Relaxed structures: Zr3AuC

One point defect at a time was put into Zr3AuC: Au-on-Zr antisite (14-fold site); Zr vacancy (15-fold site); H interstitial. The perfect cell has 30 atoms. Its lattice was held, and the atoms relaxed.

Zr3AuC (Cmcm), relaxed in PBEsol:
{"group": "Cmcm", "cell": {"a": 3.361, "b": 11.614, "c": 9.028}, "sites": [["Au", "4c", 0, 0.2509, 0.75], ["C", "4a", 0, 0, 0], ["Zr", "4c", 0, 0.0493, 0.25], ["Zr", "8f", 0, 0.3731, 0.0507]]}

A neutral H interstitial in Zr3AuC (Cmcm), 30-atom cell, relaxed in r2SCAN:
{"group": "Amm2", "cell": {"a": 9.095, "b": 10.187, "c": 11.755}, "sites": [["Au", "2a", 0, 0, 0.0866], ["Au", "2b", 0.5, 0, 0.5873], ["Au", "4d", 0, 0.1675, 0.5861], ["Au", "4e", 0.5, 0.1674, 0.0886], ["C", "4c", 0.2501, 0, 0.3377], ["C", "8f", 0.2495, 0.166, 0.8381], ["H", "2a", 0, 0, 0.7962], ["Zr", "2a", 0, 0, 0.3887], ["Zr", "2b", 0.5, 0, 0.2866], ["Zr", "4c", 0.2008, 0, 0.7116], ["Zr", "4c", 0.304, 0, 0.965], ["Zr", "4d", 0, 0.1694, 0.89], ["Zr", "4e", 0.5, 0.1652, 0.7869], ["Zr", "8f", 0.1975, 0.1666, 0.2122], ["Zr", "8f", 0.3024, 0.1664, 0.464]]}

A neutral H interstitial in Zr3AuC (Cmcm), 30-atom cell, relaxed in PBEsol:
{"group": "Amm2", "cell": {"a": 9.028, "b": 10.082, "c": 11.614}, "sites": [["Au", "2a", 0, 0, 0.0872], ["Au", "2b", 0.5, 0, 0.5873], ["Au", "4d", 0, 0.1678, 0.5862], ["Au", "4e", 0.5, 0.1674, 0.0889], ["C", "4c", 0.2501, 0, 0.3379], ["C", "8f", 0.2497, 0.1662, 0.8381], ["H", "2a", 0, 0, 0.7935], ["Zr", "2a", 0, 0, 0.3871], ["Zr", "2b", 0.5, 0, 0.2883], ["Zr", "4c", 0.2022, 0, 0.7108], ["Zr", "4c", 0.3017, 0, 0.9658], ["Zr", "4d", 0, 0.1692, 0.8887], ["Zr", "4e", 0.5, 0.165, 0.7885], ["Zr", "8f", 0.1996, 0.1666, 0.2113], ["Zr", "8f", 0.3005, 0.1665, 0.4649]]}
